Relaxed structures: CaAgZnSi2

Biaxial strain was applied to CaAgZnSi2 in the (001) plane. Positive strain is tensile. The atoms and the rest of the lattice relaxed, so that the only stress is the imposed one.

CaAgZnSi2 (I-4m2), relaxed in OFR2 (VASP):
{"group": "I-4m2", "cell": {"a": 4.161, "c": 10.43}, "sites": [["Ag", "2c", 0, 0.5, 0.25], ["Ca", "2a", 0, 0, 0], ["Si", "4e", 0, 0, 0.3892], ["Zn", "2d", 0, 0.5, 0.75]]}

CaAgZnSi2 (I-4m2), relaxed in HSEsol (our DFT code):
{"group": "I-4m2", "cell": {"a": 4.153, "c": 10.489}, "sites": [["Ag", "2c", 0, 0.5, 0.25], ["Ca", "2a", 0, 0, 0], ["Si", "4e", 0, 0, 0.3903], ["Zn", "2d", 0, 0.5, 0.75]]}

CaAgZnSi2 (I-4m2), -1.5% biaxial strain in the (001) plane, relaxed in r2SCAN (our DFT code):
{"group": "I-4m2", "cell": {"a": 4.127, "c": 10.582}, "sites": [["Ag", "2c", 0, 0.5, 0.25], ["Ca", "2a", 0, 0, 0], ["Si", "4e", 0, 0, 0.3907], ["Zn", "2d", 0, 0.5, 0.75]]}

CaAgZnSi2 (I-4m2), -1.5% biaxial strain in the (001) plane, relaxed in PBEsol (our DFT code):
{"group": "I-4m2", "cell": {"a": 4.089, "c": 10.522}, "sites": [["Ag", "2c", 0, 0.5, 0.25], ["Ca", "2a", 0, 0, 0], ["Si", "4e", 0, 0, 0.3902], ["Zn", "2d", 0, 0.5, 0.75]]}

CaAgZnSi2 (I-4m2), -1.5% biaxial strain in the (001) plane, relaxed in OFR2 (VASP):
{"group": "I-4m2", "cell": {"a": 4.099, "c": 10.543}, "sites": [["Ag", "2c", 0, 0.5, 0.25], ["Ca", "2a", 0, 0, 0], ["Si", "4e", 0, 0, 0.3904], ["Zn", "2d", 0, 0.5, 0.75]]}

CaAgZnSi2 (I-4m2), -1.5% biaxial strain in the (001) plane, relaxed in HSE06 (our DFT code):
{"group": "I-4m2", "cell": {"a": 4.137, "c": 10.662}, "sites": [["Ag", "2c", 0, 0.5, 0.25], ["Ca", "2a", 0, 0, 0], ["Si", "4e", 0, 0, 0.3918], ["Zn", "2d", 0, 0.5, 0.75]]}

CaAgZnSi2 (I-4m2), -1.5% biaxial strain in the (001) plane, relaxed in HSEsol (our DFT code):
{"group": "I-4m2", "cell": {"a": 4.091, "c": 10.569}, "sites": [["Ag", "2c", 0, 0.5, 0.25], ["Ca", "2a", 0, 0, 0], ["Si", "4e", 0, 0, 0.3913], ["Zn", "2d", 0, 0.5, 0.75]]}

CaAgZnSi2 (I-4m2), -1.5% biaxial strain in the (001) plane, relaxed in LDA (CP2K):
{"group": "I-4m2", "cell": {"a": 4.057, "c": 10.411}, "sites": [["Ag", "2c", 0, 0.5, 0.25], ["Ca", "2a", 0, 0, 0], ["Si", "4e", 0, 0, 0.3903], ["Zn", "2d", 0, 0.5, 0.75]]}

CaAgZnSi2 (I-4m2), +1.5% biaxial strain in the (001) plane, relaxed in r2SCAN (our DFT code):
{"group": "I-4m2", "cell": {"a": 4.253, "c": 10.384}, "sites": [["Ag", "2c", 0, 0.5, 0.25], ["Ca", "2a", 0, 0, 0], ["Si", "4e", 0, 0, 0.3886], ["Zn", "2d", 0, 0.5, 0.75]]}

CaAgZnSi2 (I-4m2), +1.5% biaxial strain in the (001) plane, relaxed in PBEsol (our DFT code):
{"group": "I-4m2", "cell": {"a": 4.214, "c": 10.309}, "sites": [["Ag", "2c", 0, 0.5, 0.25], ["Ca", "2a", 0, 0, 0], ["Si", "4e", 0, 0, 0.3878], ["Zn", "2d", 0, 0.5, 0.75]]}

CaAgZnSi2 (I-4m2), +1.5% biaxial strain in the (001) plane, relaxed in OFR2 (VASP):
{"group": "I-4m2", "cell": {"a": 4.223, "c": 10.33}, "sites": [["Ag", "2c", 0, 0.5, 0.25], ["Ca", "2a", 0, 0, 0], ["Si", "4e", 0, 0, 0.3881], ["Zn", "2d", 0, 0.5, 0.75]]}

CaAgZnSi2 (I-4m2), +1.5% biaxial strain in the (001) plane, relaxed in HSE06 (our DFT code):
{"group": "I-4m2", "cell": {"a": 4.263, "c": 10.503}, "sites": [["Ag", "2c", 0, 0.5, 0.25], ["Ca", "2a", 0, 0, 0], ["Si", "4e", 0, 0, 0.3899], ["Zn", "2d", 0, 0.5, 0.75]]}

CaAgZnSi2 (I-4m2), +1.5% biaxial strain in the (001) plane, relaxed in HSEsol (our DFT code):
{"group": "I-4m2", "cell": {"a": 4.215, "c": 10.407}, "sites": [["Ag", "2c", 0, 0.5, 0.25], ["Ca", "2a", 0, 0, 0], ["Si", "4e", 0, 0, 0.3893], ["Zn", "2d", 0, 0.5, 0.75]]}

CaAgZnSi2 (I-4m2), +1.5% biaxial strain in the (001) plane, relaxed in LDA (CP2K):
{"group": "I-4m2", "cell": {"a": 4.18, "c": 10.204}, "sites": [["Ag", "2c", 0, 0.5, 0.25], ["Ca", "2a", 0, 0, 0], ["Si", "4e", 0, 0, 0.3879], ["Zn", "2d", 0, 0.5, 0.75]]}

CaAgZnSi2 (I-4m2), +3% biaxial strain in the (001) plane, relaxed in r2SCAN (our DFT code):
{"group": "I-4m2", "cell": {"a": 4.316, "c": 10.297}, "sites": [["Ag", "2c", 0, 0.5, 0.25], ["Ca", "2a", 0, 0, 0], ["Si", "4e", 0, 0, 0.3876], ["Zn", "2d", 0, 0.5, 0.75]]}

CaAgZnSi2 (I-4m2), +3% biaxial strain in the (001) plane, relaxed in PBEsol (our DFT code):
{"group": "I-4m2", "cell": {"a": 4.276, "c": 10.213}, "sites": [["Ag", "2c", 0, 0.5, 0.25], ["Ca", "2a", 0, 0, 0], ["Si", "4e", 0, 0, 0.3867], ["Zn", "2d", 0, 0.5, 0.75]]}

CaAgZnSi2 (I-4m2), +3% biaxial strain in the (001) plane, relaxed in OFR2 (VASP):
{"group": "I-4m2", "cell": {"a": 4.286, "c": 10.236}, "sites": [["Ag", "2c", 0, 0.5, 0.25], ["Ca", "2a", 0, 0, 0], ["Si", "4e", 0, 0, 0.387], ["Zn", "2d", 0, 0.5, 0.75]]}

CaAgZnSi2 (I-4m2), +3% biaxial strain in the (001) plane, relaxed in HSE06 (our DFT code):
{"group": "I-4m2", "cell": {"a": 4.326, "c": 10.423}, "sites": [["Ag", "2c", 0, 0.5, 0.25], ["Ca", "2a", 0, 0, 0], ["Si", "4e", 0, 0, 0.3889], ["Zn", "2d", 0, 0.5, 0.75]]}

CaAgZnSi2 (I-4m2), +3% biaxial strain in the (001) plane, relaxed in HSEsol (our DFT code):
{"group": "I-4m2", "cell": {"a": 4.278, "c": 10.323}, "sites": [["Ag", "2c", 0, 0.5, 0.25], ["Ca", "2a", 0, 0, 0], ["Si", "4e", 0, 0, 0.3883], ["Zn", "2d", 0, 0.5, 0.75]]}

CaAgZnSi2 (I-4m2), +3% biaxial strain in the (001) plane, relaxed in LDA (CP2K):
{"group": "I-4m2", "cell": {"a": 4.242, "c": 10.108}, "sites": [["Ag", "2c", 0, 0.5, 0.25], ["Ca", "2a", 0, 0, 0], ["Si", "4e", 0, 0, 0.3868], ["Zn", "2d", 0, 0.5, 0.75]]}

CaAgZnSi2 (I-4m2), +3% biaxial strain in the (001) plane, other dimensions held, relaxed in r2SCAN (our DFT code):
{"group": "I-4m2", "cell": {"a": 4.316, "c": 10.478}, "sites": [["Ag", "2c", 0, 0.5, 0.25], ["Ca", "2a", 0, 0, 0], ["Si", "4e", 0, 0, 0.3885], ["Zn", "2d", 0, 0.5, 0.75]]}

CaAgZnSi2 (I-4m2), +3% biaxial strain in the (001) plane, other dimensions held, relaxed in PBEsol (our DFT code):
{"group": "I-4m2", "cell": {"a": 4.276, "c": 10.41}, "sites": [["Ag", "2c", 0, 0.5, 0.25], ["Ca", "2a", 0, 0, 0], ["Si", "4e", 0, 0, 0.3876], ["Zn", "2d", 0, 0.5, 0.75]]}

CaAgZnSi2 (I-4m2), +3% biaxial strain in the (001) plane, other dimensions held, relaxed in OFR2 (VASP):
{"group": "I-4m2", "cell": {"a": 4.286, "c": 10.43}, "sites": [["Ag", "2c", 0, 0.5, 0.25], ["Ca", "2a", 0, 0, 0], ["Si", "4e", 0, 0, 0.3879], ["Zn", "2d", 0, 0.5, 0.75]]}

CaAgZnSi2 (I-4m2), +3% biaxial strain in the (001) plane, other dimensions held, relaxed in HSE06 (our DFT code):
{"group": "I-4m2", "cell": {"a": 4.326, "c": 10.583}, "sites": [["Ag", "2c", 0, 0.5, 0.25], ["Ca", "2a", 0, 0, 0], ["Si", "4e", 0, 0, 0.3897], ["Zn", "2d", 0, 0.5, 0.75]]}

CaAgZnSi2 (I-4m2), +3% biaxial strain in the (001) plane, other dimensions held, relaxed in HSEsol (our DFT code):
{"group": "I-4m2", "cell": {"a": 4.278, "c": 10.486}, "sites": [["Ag", "2c", 0, 0.5, 0.25], ["Ca", "2a", 0, 0, 0], ["Si", "4e", 0, 0, 0.3891], ["Zn", "2d", 0, 0.5, 0.75]]}

CaAgZnSi2 (I-4m2), +3% biaxial strain in the (001) plane, other dimensions held, relaxed in LDA (CP2K):
{"group": "I-4m2", "cell": {"a": 4.242, "c": 10.302}, "sites": [["Ag", "2c", 0, 0.5, 0.25], ["Ca", "2a", 0, 0, 0], ["Si", "4e", 0, 0, 0.3877], ["Zn", "2d", 0, 0.5, 0.75]]}
